Relaxed structures: Pd2CuSn4

Biaxial strain was applied to Pd2CuSn4 in the (11-20) plane. Positive strain is tensile. Indices refer to the conventional cell of the ordered crystal (R-3m). The atoms and the rest of the lattice relaxed, so that the only stress is the imposed one.

Pd2CuSn4 (R-3m), relaxed in PBEsol (our DFT code):
{"group": "R-3m", "cell": {"a": 4.285, "c": 26.994}, "sites": [["Cu", "3a", 0, 0, 0], ["Pd", "6c", 0, 0, 0.0952], ["Sn", "6c", 0, 0, 0.2006], ["Sn", "6c", 0, 0, 0.379]]}

Pd2CuSn4 (R-3m), relaxed in GAM (VASP):
{"group": "R-3m", "cell": {"a": 4.434, "c": 27.854}, "sites": [["Cu", "3a", 0, 0, 0], ["Pd", "6c", 0, 0, 0.096], ["Sn", "6c", 0, 0, 0.2], ["Sn", "6c", 0, 0, 0.3792]]}

Pd2CuSn4 (R-3m), relaxed in HSE06 (our DFT code):
{"group": "R-3m", "cell": {"a": 4.3, "c": 27.268}, "sites": [["Cu", "3a", 0, 0, 0], ["Pd", "6c", 0, 0, 0.0958], ["Sn", "6c", 0, 0, 0.2003], ["Sn", "6c", 0, 0, 0.3801]]}

Pd2CuSn4 (R-3m), relaxed in WC (SIESTA):
{"group": "R-3m", "cell": {"a": 4.321, "c": 27.103}, "sites": [["Cu", "3a", 0, 0, 0], ["Pd", "6c", 0, 0, 0.0948], ["Sn", "6c", 0, 0, 0.2008], ["Sn", "6c", 0, 0, 0.3787]]}

Pd2CuSn4 (R-3m), +1% biaxial strain in the (11-20) plane, relaxed in r2SCAN (our DFT code):
{"group": "C2/m", "cell": {"a": 7.528, "b": 4.251, "c": 9.501, "beta": 105.32}, "sites": [["Cu", "2a", 0, 0, 0], ["Pd", "4i", 0.0943, 0, 0.2855], ["Sn", "4i", 0.1241, 0.5, 0.8633], ["Sn", "4i", 0.198, 0, 0.6006]]}

Pd2CuSn4 (R-3m), +1% biaxial strain in the (11-20) plane, relaxed in PBEsol (our DFT code):
{"group": "C2/m", "cell": {"a": 7.496, "b": 4.232, "c": 9.425, "beta": 105.37}, "sites": [["Cu", "2a", 0, 0, 0], ["Pd", "4i", 0.0943, 0, 0.2853], ["Sn", "4i", 0.1239, 0.5, 0.8635], ["Sn", "4i", 0.1982, 0, 0.6013]]}

Pd2CuSn4 (R-3m), +1% biaxial strain in the (11-20) plane, relaxed in GAM (VASP):
{"group": "C2/m", "cell": {"a": 7.756, "b": 4.373, "c": 9.729, "beta": 105.41}, "sites": [["Cu", "2a", 0, 0, 0], ["Pd", "4i", 0.0945, 0, 0.2875], ["Sn", "4i", 0.1257, 0.5, 0.8636], ["Sn", "4i", 0.1976, 0, 0.5991]]}

Pd2CuSn4 (R-3m), +1% biaxial strain in the (11-20) plane, relaxed in HSE06 (our DFT code):
{"group": "C2/m", "cell": {"a": 7.521, "b": 4.253, "c": 9.519, "beta": 105.27}, "sites": [["Cu", "2a", 0, 0, 0], ["Pd", "4i", 0.0946, 0, 0.287], ["Sn", "4i", 0.1226, 0.5, 0.8597], ["Sn", "4i", 0.1983, 0, 0.6003]]}

Pd2CuSn4 (R-3m), +1% biaxial strain in the (11-20) plane, relaxed in WC (SIESTA):
{"group": "C2/m", "cell": {"a": 7.56, "b": 4.266, "c": 9.464, "beta": 105.44}, "sites": [["Cu", "2a", 0, 0, 0], ["Pd", "4i", 0.094, 0, 0.2841], ["Sn", "4i", 0.1243, 0.5, 0.8642], ["Sn", "4i", 0.1982, 0, 0.6017]]}

Pd2CuSn4 (R-3m), +2% biaxial strain in the (11-20) plane, relaxed in r2SCAN (our DFT code):
{"group": "C2/m", "cell": {"a": 7.603, "b": 4.198, "c": 9.595, "beta": 105.32}, "sites": [["Cu", "2a", 0, 0, 0], ["Pd", "4i", 0.0935, 0, 0.2851], ["Sn", "4i", 0.1274, 0.5, 0.8639], ["Sn", "4i", 0.1955, 0, 0.6]]}

Pd2CuSn4 (R-3m), +2% biaxial strain in the (11-20) plane, relaxed in PBEsol (our DFT code):
{"group": "C2/m", "cell": {"a": 7.571, "b": 4.177, "c": 9.519, "beta": 105.37}, "sites": [["Cu", "2a", 0, 0, 0], ["Pd", "4i", 0.0935, 0, 0.2849], ["Sn", "4i", 0.127, 0.5, 0.8641], ["Sn", "4i", 0.1957, 0, 0.6008]]}

Pd2CuSn4 (R-3m), +2% biaxial strain in the (11-20) plane, relaxed in GAM (VASP):
{"group": "C2/m", "cell": {"a": 7.833, "b": 4.304, "c": 9.825, "beta": 105.41}, "sites": [["Cu", "2a", 0, 0, 0], ["Pd", "4i", 0.0929, 0, 0.287], ["Sn", "4i", 0.1311, 0.5, 0.8643], ["Sn", "4i", 0.1949, 0, 0.5981]]}

Pd2CuSn4 (R-3m), +2% biaxial strain in the (11-20) plane, relaxed in HSE06 (our DFT code):
{"group": "C2/m", "cell": {"a": 7.596, "b": 4.206, "c": 9.613, "beta": 105.27}, "sites": [["Cu", "2a", 0, 0, 0], ["Pd", "4i", 0.0937, 0, 0.2866], ["Sn", "4i", 0.1254, 0.5, 0.8598], ["Sn", "4i", 0.1962, 0, 0.5997]]}

Pd2CuSn4 (R-3m), +2% biaxial strain in the (11-20) plane, relaxed in WC (SIESTA):
{"group": "C2/m", "cell": {"a": 7.634, "b": 4.206, "c": 9.558, "beta": 105.44}, "sites": [["Cu", "2a", 0, 0, 0], ["Pd", "4i", 0.0932, 0, 0.2836], ["Sn", "4i", 0.1277, 0.5, 0.8649], ["Sn", "4i", 0.1957, 0, 0.6012]]}

Pd2CuSn4 (R-3m), +3% biaxial strain in the (11-20) plane, relaxed in r2SCAN (our DFT code):
{"group": "C2/m", "cell": {"a": 7.677, "b": 4.141, "c": 9.689, "beta": 105.32}, "sites": [["Cu", "2a", 0, 0, 0], ["Pd", "4i", 0.0929, 0, 0.2846], ["Sn", "4i", 0.1306, 0.5, 0.8645], ["Sn", "4i", 0.193, 0, 0.5996]]}

Pd2CuSn4 (R-3m), +3% biaxial strain in the (11-20) plane, relaxed in PBEsol (our DFT code):
{"group": "C2/m", "cell": {"a": 7.645, "b": 4.119, "c": 9.612, "beta": 105.37}, "sites": [["Cu", "2a", 0, 0, 0], ["Pd", "4i", 0.0928, 0, 0.2843], ["Sn", "4i", 0.1302, 0.5, 0.8647], ["Sn", "4i", 0.1932, 0, 0.6004]]}

Pd2CuSn4 (R-3m), +3% biaxial strain in the (11-20) plane, relaxed in GAM (VASP):
{"group": "C2/m", "cell": {"a": 7.91, "b": 4.233, "c": 9.921, "beta": 105.41}, "sites": [["Cu", "2a", 0, 0, 0], ["Pd", "4i", 0.0911, 0, 0.2864], ["Sn", "4i", 0.1369, 0.5, 0.8646], ["Sn", "4i", 0.1924, 0, 0.5972]]}

Pd2CuSn4 (R-3m), +3% biaxial strain in the (11-20) plane, relaxed in HSE06 (our DFT code):
{"group": "C2/m", "cell": {"a": 7.67, "b": 4.153, "c": 9.707, "beta": 105.27}, "sites": [["Cu", "2a", 0, 0, 0], ["Pd", "4i", 0.093, 0, 0.2863], ["Sn", "4i", 0.1286, 0.5, 0.86], ["Sn", "4i", 0.1937, 0, 0.5992]]}

Pd2CuSn4 (R-3m), +3% biaxial strain in the (11-20) plane, relaxed in WC (SIESTA):
{"group": "C2/m", "cell": {"a": 7.709, "b": 4.144, "c": 9.651, "beta": 105.44}, "sites": [["Cu", "2a", 0, 0, 0], ["Pd", "4i", 0.0924, 0, 0.283], ["Sn", "4i", 0.131, 0.5, 0.8653], ["Sn", "4i", 0.1931, 0, 0.6007]]}

Pd2CuSn4 (R-3m), +3% biaxial strain in the (11-20) plane, other dimensions held, relaxed in r2SCAN (our DFT code):
{"group": "C2/m", "cell": {"a": 7.677, "b": 4.303, "c": 9.689, "beta": 105.32}, "sites": [["Cu", "2a", 0, 0, 0], ["Pd", "4i", 0.0942, 0, 0.2859], ["Sn", "4i", 0.1242, 0.5, 0.8612], ["Sn", "4i", 0.1976, 0, 0.601]]}

Pd2CuSn4 (R-3m), +3% biaxial strain in the (11-20) plane, other dimensions held, relaxed in PBEsol (our DFT code):
{"group": "C2/m", "cell": {"a": 7.645, "b": 4.285, "c": 9.612, "beta": 105.37}, "sites": [["Cu", "2a", 0, 0, 0], ["Pd", "4i", 0.0942, 0, 0.2855], ["Sn", "4i", 0.1239, 0.5, 0.8615], ["Sn", "4i", 0.1978, 0, 0.6018]]}

Pd2CuSn4 (R-3m), +3% biaxial strain in the (11-20) plane, other dimensions held, relaxed in GAM (VASP):
{"group": "C2/m", "cell": {"a": 7.91, "b": 4.434, "c": 9.921, "beta": 105.41}, "sites": [["Cu", "2a", 0, 0, 0], ["Pd", "4i", 0.0943, 0, 0.2886], ["Sn", "4i", 0.1264, 0.5, 0.8604], ["Sn", "4i", 0.197, 0, 0.5985]]}

Pd2CuSn4 (R-3m), +3% biaxial strain in the (11-20) plane, other dimensions held, relaxed in HSE06 (our DFT code):
{"group": "C2/m", "cell": {"a": 7.67, "b": 4.299, "c": 9.707, "beta": 105.27}, "sites": [["Cu", "2a", 0, 0, 0], ["Pd", "4i", 0.0942, 0, 0.2878], ["Sn", "4i", 0.1228, 0.5, 0.8566], ["Sn", "4i", 0.198, 0, 0.6005]]}

Pd2CuSn4 (R-3m), +3% biaxial strain in the (11-20) plane, other dimensions held, relaxed in WC (SIESTA):
{"group": "C2/m", "cell": {"a": 7.709, "b": 4.321, "c": 9.651, "beta": 105.44}, "sites": [["Cu", "2a", 0, 0, 0], ["Pd", "4i", 0.094, 0, 0.2843], ["Sn", "4i", 0.1241, 0.5, 0.8622], ["Sn", "4i", 0.1978, 0, 0.6022]]}
